Relaxed structures: Mo3Co2NiSi3

A uniaxial stress strained Mo3Co2NiSi3 along [1-100]. Positive strain is tensile. Indices refer to the conventional cell of the ordered crystal (P3m1). The atoms and the rest of the lattice relaxed, so that the only stress is the imposed one.

Mo3Co2NiSi3 (P3m1), relaxed in PBEsol:
{"group": "P3m1", "cell": {"a": 3.789, "c": 10.126}, "sites": [["Co", "1b", "1/3", "2/3", 0.6897], ["Co", "1c", "2/3", "1/3", 0.3128], ["Mo", "1a", 0, 0, 0.7605], ["Mo", "1b", "1/3", "2/3", 0.4119], ["Mo", "1c", "2/3", "1/3", 0.5666], ["Ni", "1a", 0, 0, 0.0055], ["Si", "1a", 0, 0, 0.24], ["Si", "1b", "1/3", "2/3", 0.9236], ["Si", "1c", "2/3", "1/3", 0.0894]]}

Mo3Co2NiSi3 (P3m1), relaxed in r2SCAN+rVV10:
{"group": "P3m1", "cell": {"a": 3.787, "c": 10.171}, "sites": [["Co", "1b", "1/3", "2/3", 0.6907], ["Co", "1c", "2/3", "1/3", 0.3114], ["Mo", "1a", 0, 0, 0.7619], ["Mo", "1b", "1/3", "2/3", 0.4107], ["Mo", "1c", "2/3", "1/3", 0.5665], ["Ni", "1a", 0, 0, 0.0056], ["Si", "1a", 0, 0, 0.2382], ["Si", "1b", "1/3", "2/3", 0.9254], ["Si", "1c", "2/3", "1/3", 0.0897]]}

Mo3Co2NiSi3 (P3m1), relaxed in HSE06:
{"group": "P3m1", "cell": {"a": 3.763, "c": 10.205}, "sites": [["Co", "1b", "1/3", "2/3", 0.6925], ["Co", "1c", "2/3", "1/3", 0.3097], ["Mo", "1a", 0, 0, 0.7625], ["Mo", "1b", "1/3", "2/3", 0.4098], ["Mo", "1c", "2/3", "1/3", 0.5655], ["Ni", "1a", 0, 0, 0.0057], ["Si", "1a", 0, 0, 0.2384], ["Si", "1b", "1/3", "2/3", 0.9255], ["Si", "1c", "2/3", "1/3", 0.0905]]}

Mo3Co2NiSi3 (P3m1), relaxed in HISS:
{"group": "P3m1", "cell": {"a": 3.737, "c": 10.211}, "sites": [["Co", "1b", "1/3", "2/3", 0.6962], ["Co", "1c", "2/3", "1/3", 0.3071], ["Mo", "1a", 0, 0, 0.7628], ["Mo", "1b", "1/3", "2/3", 0.4083], ["Mo", "1c", "2/3", "1/3", 0.5657], ["Ni", "1a", 0, 0, 0.0057], ["Si", "1a", 0, 0, 0.2368], ["Si", "1b", "1/3", "2/3", 0.9277], ["Si", "1c", "2/3", "1/3", 0.0897]]}

Mo3Co2NiSi3 (P3m1), -2% uniaxial strain along [1-100], relaxed in r2SCAN:
{"group": "Cm", "cell": {"a": 6.442, "b": 3.845, "c": 10.228, "beta": 90.39}, "sites": [["Co", "2a", 0.1581, 0.5, 0.689], ["Co", "2a", 0.3416, 0, 0.3094], ["Mo", "2a", 0.0037, 0, 0.2375], ["Mo", "2a", 0.1761, 0.5, 0.4344], ["Mo", "2a", 0.3222, 0, 0.5888], ["Ni", "2a", 0.0005, 0, 0.9943], ["Si", "2a", 0.1623, 0.5, 0.9094], ["Si", "2a", 0.3392, 0, 0.075], ["Si", "2a", 0.4963, 0.5, 0.7622]]}

Mo3Co2NiSi3 (P3m1), -2% uniaxial strain along [1-100], relaxed in PBEsol:
{"group": "Cm", "cell": {"a": 6.431, "b": 3.837, "c": 10.166, "beta": 90.33}, "sites": [["Co", "2a", 0.1587, 0.5, 0.6875], ["Co", "2a", 0.3406, 0, 0.3105], ["Mo", "2a", 0.003, 0, 0.2387], ["Mo", "2a", 0.1756, 0.5, 0.4341], ["Mo", "2a", 0.3229, 0, 0.5875], ["Ni", "2a", 0.0006, 0, 0.9945], ["Si", "2a", 0.1626, 0.5, 0.9098], ["Si", "2a", 0.3391, 0, 0.0767], ["Si", "2a", 0.4968, 0.5, 0.7606]]}

Mo3Co2NiSi3 (P3m1), -2% uniaxial strain along [1-100], relaxed in r2SCAN+rVV10:
{"group": "Cm", "cell": {"a": 6.428, "b": 3.836, "c": 10.208, "beta": 90.37}, "sites": [["Co", "2a", 0.1584, 0.5, 0.6889], ["Co", "2a", 0.3413, 0, 0.3095], ["Mo", "2a", 0.0035, 0, 0.2376], ["Mo", "2a", 0.1758, 0.5, 0.4342], ["Mo", "2a", 0.3226, 0, 0.5887], ["Ni", "2a", 0.0005, 0, 0.9944], ["Si", "2a", 0.1624, 0.5, 0.9095], ["Si", "2a", 0.3391, 0, 0.075], ["Si", "2a", 0.4965, 0.5, 0.7623]]}

Mo3Co2NiSi3 (P3m1), -2% uniaxial strain along [1-100], relaxed in HSE06:
{"group": "Cm", "cell": {"a": 6.387, "b": 3.828, "c": 10.212, "beta": 90.66}, "sites": [["Co", "2a", 0.1547, 0.5, 0.6901], ["Co", "2a", 0.3451, 0, 0.3082], ["Mo", "2a", 0.0059, 0, 0.2377], ["Mo", "2a", 0.1806, 0.5, 0.4353], ["Mo", "2a", 0.3181, 0, 0.5887], ["Ni", "2a", 0.0001, 0, 0.9945], ["Si", "2a", 0.1607, 0.5, 0.9088], ["Si", "2a", 0.3405, 0, 0.0751], ["Si", "2a", 0.4943, 0.5, 0.7617]]}

Mo3Co2NiSi3 (P3m1), -2% uniaxial strain along [1-100], relaxed in HISS:
{"group": "Cm", "cell": {"a": 6.342, "b": 3.775, "c": 10.261, "beta": 90.01}, "sites": [["Co", "2a", 0.1624, 0.5, 0.3068], ["Co", "2a", 0.3374, 0, 0.6959], ["Mo", "2a", 0.0005, 0, 0.7637], ["Mo", "2a", 0.1732, 0.5, 0.565], ["Mo", "2a", 0.328, 0, 0.4086], ["Ni", "2a", 0.4995, 0.5, 0.0059], ["Si", "2a", 0.1627, 0.5, 0.0907], ["Si", "2a", 0.3372, 0, 0.9273], ["Si", "2a", 0.499, 0.5, 0.2362]]}

Mo3Co2NiSi3 (P3m1), -1% uniaxial strain along [1-100], relaxed in r2SCAN:
{"group": "Cm", "cell": {"a": 6.508, "b": 3.821, "c": 10.208, "beta": 90.29}, "sites": [["Co", "2a", 0.1616, 0.5, 0.6888], ["Co", "2a", 0.3381, 0, 0.3093], ["Mo", "2a", 0.0026, 0, 0.2378], ["Mo", "2a", 0.1723, 0.5, 0.4339], ["Mo", "2a", 0.3266, 0, 0.5892], ["Ni", "2a", 0.0003, 0, 0.9943], ["Si", "2a", 0.1643, 0.5, 0.9099], ["Si", "2a", 0.3366, 0, 0.0748], ["Si", "2a", 0.4976, 0.5, 0.762]]}

Mo3Co2NiSi3 (P3m1), -1% uniaxial strain along [1-100], relaxed in PBEsol:
{"group": "Cm", "cell": {"a": 6.497, "b": 3.814, "c": 10.143, "beta": 90.24}, "sites": [["Co", "2a", 0.1621, 0.5, 0.6873], ["Co", "2a", 0.3375, 0, 0.3103], ["Mo", "2a", 0.0021, 0, 0.2391], ["Mo", "2a", 0.1719, 0.5, 0.4337], ["Mo", "2a", 0.3272, 0, 0.588], ["Ni", "2a", 0.0004, 0, 0.9945], ["Si", "2a", 0.1644, 0.5, 0.9103], ["Si", "2a", 0.3365, 0, 0.0765], ["Si", "2a", 0.498, 0.5, 0.7603]]}

Mo3Co2NiSi3 (P3m1), -1% uniaxial strain along [1-100], relaxed in r2SCAN+rVV10:
{"group": "Cm", "cell": {"a": 6.494, "b": 3.813, "c": 10.188, "beta": 90.25}, "sites": [["Co", "2a", 0.162, 0.5, 0.6888], ["Co", "2a", 0.3377, 0, 0.3094], ["Mo", "2a", 0.0022, 0, 0.2378], ["Mo", "2a", 0.1719, 0.5, 0.4338], ["Mo", "2a", 0.3271, 0, 0.5891], ["Ni", "2a", 0.0003, 0, 0.9944], ["Si", "2a", 0.1644, 0.5, 0.91], ["Si", "2a", 0.3365, 0, 0.0747], ["Si", "2a", 0.4979, 0.5, 0.762]]}

Mo3Co2NiSi3 (P3m1), -1% uniaxial strain along [1-100], relaxed in HSE06:
{"group": "Cm", "cell": {"a": 6.452, "b": 3.795, "c": 10.207, "beta": 90.4}, "sites": [["Co", "2a", 0.1601, 0.5, 0.6902], ["Co", "2a", 0.3395, 0, 0.3078], ["Mo", "2a", 0.0036, 0, 0.2376], ["Mo", "2a", 0.1749, 0.5, 0.4348], ["Mo", "2a", 0.3247, 0, 0.5897], ["Ni", "2a", 0.5, 0.5, 0.9944], ["Si", "2a", 0.1634, 0.5, 0.9092], ["Si", "2a", 0.337, 0, 0.0747], ["Si", "2a", 0.4967, 0.5, 0.7617]]}

Mo3Co2NiSi3 (P3m1), -1% uniaxial strain along [1-100], relaxed in HISS:
{"group": "Cm", "cell": {"a": 6.407, "b": 3.754, "c": 10.24, "beta": 90.01}, "sites": [["Co", "2a", 0.1646, 0.5, 0.6932], ["Co", "2a", 0.3355, 0, 0.3037], ["Mo", "2a", 0.0003, 0, 0.2366], ["Mo", "2a", 0.1696, 0.5, 0.4348], ["Mo", "2a", 0.3307, 0, 0.5918], ["Ni", "2a", 0.4998, 0.5, 0.9942], ["Si", "2a", 0.1648, 0.5, 0.9099], ["Si", "2a", 0.3352, 0, 0.0723], ["Si", "2a", 0.4996, 0.5, 0.7636]]}

Mo3Co2NiSi3 (P3m1), +1% uniaxial strain along [1-100], relaxed in r2SCAN:
{"group": "Cm", "cell": {"a": 6.639, "b": 3.772, "c": 10.172, "beta": 90.21}, "sites": [["Co", "2a", 0.1704, 0.5, 0.3093], ["Co", "2a", 0.3293, 0, 0.6885], ["Mo", "2a", 0.0019, 0, 0.2385], ["Mo", "2a", 0.1609, 0.5, 0.5892], ["Mo", "2a", 0.3382, 0, 0.4335], ["Ni", "2a", 0.0003, 0, 0.9944], ["Si", "2a", 0.1697, 0.5, 0.0747], ["Si", "2a", 0.3311, 0, 0.9104], ["Si", "2a", 0.4983, 0.5, 0.7614]]}

Mo3Co2NiSi3 (P3m1), +1% uniaxial strain along [1-100], relaxed in PBEsol:
{"group": "Cm", "cell": {"a": 6.628, "b": 3.763, "c": 10.107, "beta": 90.21}, "sites": [["Co", "2a", 0.1704, 0.5, 0.3103], ["Co", "2a", 0.3293, 0, 0.6871], ["Mo", "2a", 0.0017, 0, 0.2399], ["Mo", "2a", 0.1608, 0.5, 0.5879], ["Mo", "2a", 0.3383, 0, 0.4333], ["Ni", "2a", 0.0003, 0, 0.9946], ["Si", "2a", 0.1698, 0.5, 0.0764], ["Si", "2a", 0.3311, 0, 0.9109], ["Si", "2a", 0.4984, 0.5, 0.7597]]}

Mo3Co2NiSi3 (P3m1), +1% uniaxial strain along [1-100], relaxed in r2SCAN+rVV10:
{"group": "Cm", "cell": {"a": 6.625, "b": 3.763, "c": 10.151, "beta": 90.19}, "sites": [["Co", "2a", 0.1703, 0.5, 0.3094], ["Co", "2a", 0.3295, 0, 0.6884], ["Mo", "2a", 0.0017, 0, 0.2386], ["Mo", "2a", 0.1612, 0.5, 0.5891], ["Mo", "2a", 0.3379, 0, 0.4333], ["Ni", "2a", 0.0002, 0, 0.9945], ["Si", "2a", 0.1696, 0.5, 0.0747], ["Si", "2a", 0.3312, 0, 0.9106], ["Si", "2a", 0.4984, 0.5, 0.7614]]}

Mo3Co2NiSi3 (P3m1), +1% uniaxial strain along [1-100], relaxed in HSE06:
{"group": "Cm", "cell": {"a": 6.583, "b": 3.74, "c": 10.181, "beta": 90.35}, "sites": [["Co", "2a", 0.1711, 0.5, 0.3077], ["Co", "2a", 0.3284, 0, 0.6901], ["Mo", "2a", 0.003, 0, 0.2382], ["Mo", "2a", 0.1594, 0.5, 0.5896], ["Mo", "2a", 0.34, 0, 0.4345], ["Ni", "2a", 0, 0, 0.9944], ["Si", "2a", 0.1699, 0.5, 0.0746], ["Si", "2a", 0.3306, 0, 0.9097], ["Si", "2a", 0.4976, 0.5, 0.7613]]}

Mo3Co2NiSi3 (P3m1), +1% uniaxial strain along [1-100], relaxed in HISS:
{"group": "Cm", "cell": {"a": 6.536, "b": 3.718, "c": 10.187, "beta": 90.06}, "sites": [["Co", "2a", 0.1685, 0.5, 0.6961], ["Co", "2a", 0.3318, 0, 0.3073], ["Mo", "2a", 0.1646, 0.5, 0.4085], ["Mo", "2a", 0.3359, 0, 0.5659], ["Mo", "2a", 0.4998, 0.5, 0.7623], ["Ni", "2a", 0.4998, 0.5, 0.0056], ["Si", "2a", 0.1684, 0.5, 0.9277], ["Si", "2a", 0.3315, 0, 0.0894], ["Si", "2a", 0.4999, 0.5, 0.2372]]}

Mo3Co2NiSi3 (P3m1), +2% uniaxial strain along [1-100], relaxed in r2SCAN:
{"group": "Cm", "cell": {"a": 6.705, "b": 3.75, "c": 10.148, "beta": 90.28}, "sites": [["Co", "2a", 0.1731, 0.5, 0.3094], ["Co", "2a", 0.3268, 0, 0.6883], ["Mo", "2a", 0.0026, 0, 0.2392], ["Mo", "2a", 0.1568, 0.5, 0.5887], ["Mo", "2a", 0.3415, 0, 0.4333], ["Ni", "2a", 0.0004, 0, 0.9946], ["Si", "2a", 0.1721, 0.5, 0.0748], ["Si", "2a", 0.3292, 0, 0.9107], ["Si", "2a", 0.4975, 0.5, 0.761]]}

Mo3Co2NiSi3 (P3m1), +2% uniaxial strain along [1-100], relaxed in PBEsol:
{"group": "Cm", "cell": {"a": 6.694, "b": 3.739, "c": 10.088, "beta": 90.29}, "sites": [["Co", "2a", 0.173, 0.5, 0.3104], ["Co", "2a", 0.3267, 0, 0.687], ["Mo", "2a", 0.0023, 0, 0.2405], ["Mo", "2a", 0.1566, 0.5, 0.5874], ["Mo", "2a", 0.3419, 0, 0.4332], ["Ni", "2a", 0.0004, 0, 0.9947], ["Si", "2a", 0.1723, 0.5, 0.0765], ["Si", "2a", 0.3291, 0, 0.9111], ["Si", "2a", 0.4977, 0.5, 0.7594]]}

Mo3Co2NiSi3 (P3m1), +2% uniaxial strain along [1-100], relaxed in r2SCAN+rVV10:
{"group": "Cm", "cell": {"a": 6.69, "b": 3.742, "c": 10.128, "beta": 90.26}, "sites": [["Co", "2a", 0.1729, 0.5, 0.3095], ["Co", "2a", 0.327, 0, 0.6882], ["Mo", "2a", 0.0024, 0, 0.2393], ["Mo", "2a", 0.1572, 0.5, 0.5886], ["Mo", "2a", 0.3413, 0, 0.4332], ["Ni", "2a", 0.0004, 0, 0.9946], ["Si", "2a", 0.172, 0.5, 0.0748], ["Si", "2a", 0.3292, 0, 0.9108], ["Si", "2a", 0.4976, 0.5, 0.7611]]}

Mo3Co2NiSi3 (P3m1), +2% uniaxial strain along [1-100], relaxed in HSE06:
{"group": "Cm", "cell": {"a": 6.648, "b": 3.719, "c": 10.153, "beta": 90.4}, "sites": [["Co", "2a", 0.1738, 0.5, 0.3079], ["Co", "2a", 0.3262, 0, 0.6898], ["Mo", "2a", 0.0036, 0, 0.239], ["Mo", "2a", 0.1554, 0.5, 0.5888], ["Mo", "2a", 0.3433, 0, 0.4345], ["Ni", "2a", 0.5, 0.5, 0.9946], ["Si", "2a", 0.1722, 0.5, 0.0748], ["Si", "2a", 0.3285, 0, 0.9098], ["Si", "2a", 0.497, 0.5, 0.7609]]}

Mo3Co2NiSi3 (P3m1), +2% uniaxial strain along [1-100], relaxed in HISS:
{"group": "Cm", "cell": {"a": 6.601, "b": 3.697, "c": 10.162, "beta": 90.04}, "sites": [["Co", "2a", 0.1708, 0.5, 0.6957], ["Co", "2a", 0.3296, 0, 0.3075], ["Mo", "2a", 0.0002, 0, 0.7618], ["Mo", "2a", 0.1611, 0.5, 0.4091], ["Mo", "2a", 0.3398, 0, 0.5659], ["Ni", "2a", 0.4995, 0.5, 0.0055], ["Si", "2a", 0.1704, 0.5, 0.9276], ["Si", "2a", 0.3293, 0, 0.0893], ["Si", "2a", 0.4993, 0.5, 0.2377]]}

Mo3Co2NiSi3 (P3m1), +2% uniaxial strain along [1-100], other dimensions held, relaxed in r2SCAN:
{"group": "Cm", "cell": {"a": 6.705, "b": 3.795, "c": 10.192, "beta": 90.0}, "sites": [["Co", "2a", 0.1709, 0.5, 0.3095], ["Co", "2a", 0.3285, 0, 0.6879], ["Mo", "2a", 0.0018, 0, 0.2395], ["Mo", "2a", 0.1604, 0.5, 0.5889], ["Mo", "2a", 0.3386, 0, 0.4332], ["Ni", "2a", 0.0007, 0, 0.9947], ["Si", "2a", 0.1704, 0.5, 0.0752], ["Si", "2a", 0.3311, 0, 0.9106], ["Si", "2a", 0.4976, 0.5, 0.7605]]}

Mo3Co2NiSi3 (P3m1), +2% uniaxial strain along [1-100], other dimensions held, relaxed in PBEsol:
{"group": "Cm", "cell": {"a": 6.694, "b": 3.789, "c": 10.125, "beta": 90.0}, "sites": [["Co", "2a", 0.1707, 0.5, 0.3105], ["Co", "2a", 0.3286, 0, 0.6864], ["Mo", "2a", 0.0017, 0, 0.241], ["Mo", "2a", 0.1605, 0.5, 0.5876], ["Mo", "2a", 0.3385, 0, 0.4329], ["Ni", "2a", 0.0007, 0, 0.9949], ["Si", "2a", 0.1704, 0.5, 0.0769], ["Si", "2a", 0.3312, 0, 0.9111], ["Si", "2a", 0.4978, 0.5, 0.7587]]}

Mo3Co2NiSi3 (P3m1), +2% uniaxial strain along [1-100], other dimensions held, relaxed in r2SCAN+rVV10:
{"group": "Cm", "cell": {"a": 6.69, "b": 3.787, "c": 10.171, "beta": 90.0}, "sites": [["Co", "2a", 0.1708, 0.5, 0.3096], ["Co", "2a", 0.3287, 0, 0.6878], ["Mo", "2a", 0.0017, 0, 0.2396], ["Mo", "2a", 0.1606, 0.5, 0.5888], ["Mo", "2a", 0.3384, 0, 0.433], ["Ni", "2a", 0.0006, 0, 0.9948], ["Si", "2a", 0.1703, 0.5, 0.0752], ["Si", "2a", 0.3311, 0, 0.9107], ["Si", "2a", 0.4978, 0.5, 0.7605]]}

Mo3Co2NiSi3 (P3m1), +2% uniaxial strain along [1-100], other dimensions held, relaxed in HSE06:
{"group": "Cm", "cell": {"a": 6.648, "b": 3.763, "c": 10.206, "beta": 90.0}, "sites": [["Co", "2a", 0.1716, 0.5, 0.3081], ["Co", "2a", 0.3275, 0, 0.6895], ["Mo", "2a", 0.0028, 0, 0.2389], ["Mo", "2a", 0.159, 0.5, 0.5894], ["Mo", "2a", 0.3403, 0, 0.4344], ["Ni", "2a", 0.0006, 0, 0.9947], ["Si", "2a", 0.1706, 0.5, 0.0751], ["Si", "2a", 0.3308, 0, 0.9096], ["Si", "2a", 0.4967, 0.5, 0.7603]]}

Mo3Co2NiSi3 (P3m1), +2% uniaxial strain along [1-100], other dimensions held, relaxed in HISS:
{"group": "Cm", "cell": {"a": 6.601, "b": 3.736, "c": 10.215, "beta": 90.0}, "sites": [["Co", "2a", 0.1695, 0.5, 0.3042], ["Co", "2a", 0.3307, 0, 0.6924], ["Mo", "2a", 0.0003, 0, 0.2384], ["Mo", "2a", 0.1631, 0.5, 0.5912], ["Mo", "2a", 0.3377, 0, 0.4341], ["Ni", "2a", 0.4996, 0.5, 0.9946], ["Si", "2a", 0.1692, 0.5, 0.0727], ["Si", "2a", 0.3307, 0, 0.9105], ["Si", "2a", 0.4993, 0.5, 0.7619]]}
